Relaxed structures: Rb2PdP2

In Rb2PdP2, a fraction x of the P atoms was replaced by As. Every composition used one cell of 10 atoms with 4 of these sites, and the atoms and the lattice relaxed.

Rb2PdP2 (Cmcm), relaxed in rMS-RPBEl (VASP):
{"group": "Cmcm", "cell": {"a": 6.79, "b": 14.953, "c": 6.14}, "sites": [["P", "8g", 0.1599, 0.1017, 0.25], ["Pd", "4a", 0, 0, 0], ["Rb", "4c", 0, 0.2124, 0.75], ["Rb", "4c", 0, 0.4236, 0.25]]}

Rb2PdP2 (Cmcm), relaxed in rev-vdW-DF2 (CP2K):
{"group": "Cmcm", "cell": {"a": 6.511, "b": 14.504, "c": 6.064}, "sites": [["P", "8g", 0.1687, 0.1081, 0.25], ["Pd", "4a", 0, 0, 0], ["Rb", "4c", 0, 0.2107, 0.75], ["Rb", "4c", 0, 0.4185, 0.25]]}

Rb4Pd2AsP3 (Pm), relaxed in PBEsol (our DFT code):
{"group": "Pm", "cell": {"a": 6.543, "b": 5.999, "c": 7.927, "beta": 113.73}, "sites": [["As", "1a", 0.7143, 0, 0.7762], ["P", "1a", 0.0763, 0, 0.7971], ["P", "1b", 0.2685, 0.5, 0.2132], ["P", "1b", 0.9348, 0.5, 0.2084], ["Pd", "2c", 0.0075, 0.2508, 0.0013], ["Rb", "1a", 0.1994, 0, 0.4194], ["Rb", "1a", 0.5791, 0, 0.1635], ["Rb", "1b", 0.421, 0.5, 0.8439], ["Rb", "1b", 0.7916, 0.5, 0.5757]]}

Rb4Pd2AsP3 (Pm), relaxed in rev-vdW-DF2 (CP2K):
{"group": "Pm", "cell": {"a": 6.565, "b": 6.1, "c": 7.95, "beta": 113.7}, "sites": [["As", "1a", 0.7084, 0, 0.7708], ["P", "1a", 0.0767, 0, 0.7937], ["P", "1b", 0.2719, 0.5, 0.2174], ["P", "1b", 0.9362, 0.5, 0.2131], ["Pd", "2c", 0.0077, 0.2508, 0.0012], ["Rb", "1a", 0.1973, 0, 0.4168], ["Rb", "1a", 0.5819, 0, 0.1684], ["Rb", "1b", 0.4195, 0.5, 0.8389], ["Rb", "1b", 0.7927, 0.5, 0.5785]]}

Rb2PdAsP (P21/m), relaxed in PBEsol (our DFT code):
{"group": "P2_1/m", "cell": {"a": 6.576, "b": 6.037, "c": 7.922, "beta": 113.22}, "sites": [["As", "2e", 0.281, 0.25, 0.2259], ["P", "2e", 0.08, 0.75, 0.8007], ["Pd", "2a", 0, 0, 0], ["Rb", "2e", 0.196, 0.75, 0.4198], ["Rb", "2e", 0.4204, 0.25, 0.8391]]}

Rb2PdAsP (P21/m), relaxed in rMS-RPBEl (VASP):
{"group": "P2_1/m", "cell": {"a": 6.901, "b": 6.225, "c": 8.192, "beta": 113.46}, "sites": [["As", "2e", 0.2675, 0.25, 0.2149], ["P", "2e", 0.0762, 0.75, 0.8083], ["Pd", "2a", 0, 0, 0], ["Rb", "2e", 0.1988, 0.75, 0.4212], ["Rb", "2e", 0.4231, 0.25, 0.8437]]}

Rb2PdAsP (P21/m), relaxed in rev-vdW-DF2 (CP2K):
{"group": "P2_1/m", "cell": {"a": 6.602, "b": 6.135, "c": 7.948, "beta": 113.13}, "sites": [["As", "2e", 0.2867, 0.25, 0.2313], ["P", "2e", 0.0799, 0.75, 0.7969], ["Pd", "2a", 0, 0, 0], ["Rb", "2e", 0.1942, 0.75, 0.4168], ["Rb", "2e", 0.4183, 0.25, 0.8343]]}

Rb4Pd2As3P (Pm), relaxed in PBEsol (our DFT code):
{"group": "Pm", "cell": {"a": 6.622, "b": 6.067, "c": 8.002, "beta": 113.79}, "sites": [["As", "1a", 0.7183, 0, 0.7786], ["As", "1b", 0.2873, 0.5, 0.2173], ["As", "1b", 0.9189, 0.5, 0.2107], ["P", "1a", 0.0741, 0, 0.7989], ["Pd", "2c", 0.0071, 0.2489, 0.9988], ["Rb", "1a", 0.1995, 0, 0.4195], ["Rb", "1a", 0.5772, 0, 0.1589], ["Rb", "1b", 0.414, 0.5, 0.8325], ["Rb", "1b", 0.7965, 0.5, 0.5863]]}

Rb4Pd2As3P (Pm), relaxed in rev-vdW-DF2 (CP2K):
{"group": "Pm", "cell": {"a": 6.657, "b": 6.167, "c": 8.027, "beta": 113.8}, "sites": [["As", "1a", 0.7124, 0, 0.7723], ["As", "1b", 0.2929, 0.5, 0.2217], ["As", "1b", 0.9186, 0.5, 0.2161], ["P", "1a", 0.0738, 0, 0.7951], ["Pd", "2c", 0.0073, 0.2488, 0.9987], ["Rb", "1a", 0.1973, 0, 0.4165], ["Rb", "1a", 0.5803, 0, 0.164], ["Rb", "1b", 0.4127, 0.5, 0.8277], ["Rb", "1b", 0.7975, 0.5, 0.5891]]}

Rb2PdAs2 (Cmcm), relaxed in r2SCAN (our DFT code):
{"group": "Cmcm", "cell": {"a": 6.777, "b": 14.768, "c": 6.185}, "sites": [["As", "8g", 0.1773, 0.1067, 0.25], ["Pd", "4a", 0, 0, 0], ["Rb", "4c", 0, 0.2067, 0.75], ["Rb", "4c", 0, 0.4166, 0.25]]}

Rb2PdAs2 (Cmcm), relaxed in PBEsol (our DFT code):
{"group": "Cmcm", "cell": {"a": 6.654, "b": 14.72, "c": 6.1}, "sites": [["As", "8g", 0.1813, 0.1065, 0.25], ["Pd", "4a", 0, 0, 0], ["Rb", "4c", 0, 0.2067, 0.75], ["Rb", "4c", 0, 0.4175, 0.25]]}

Rb2PdAs2 (Cmcm), relaxed in rMS-RPBEl (VASP):
{"group": "Cmcm", "cell": {"a": 7.011, "b": 15.154, "c": 6.297}, "sites": [["As", "8g", 0.1725, 0.1016, 0.25], ["Pd", "4a", 0, 0, 0], ["Rb", "4c", 0, 0.2078, 0.75], ["Rb", "4c", 0, 0.4194, 0.25]]}

Rb2PdAs2 (Cmcm), relaxed in rev-vdW-DF2 (CP2K):
{"group": "Cmcm", "cell": {"a": 6.695, "b": 14.761, "c": 6.199}, "sites": [["As", "8g", 0.1843, 0.1092, 0.25], ["Pd", "4a", 0, 0, 0], ["Rb", "4c", 0, 0.2052, 0.75], ["Rb", "4c", 0, 0.415, 0.25]]}
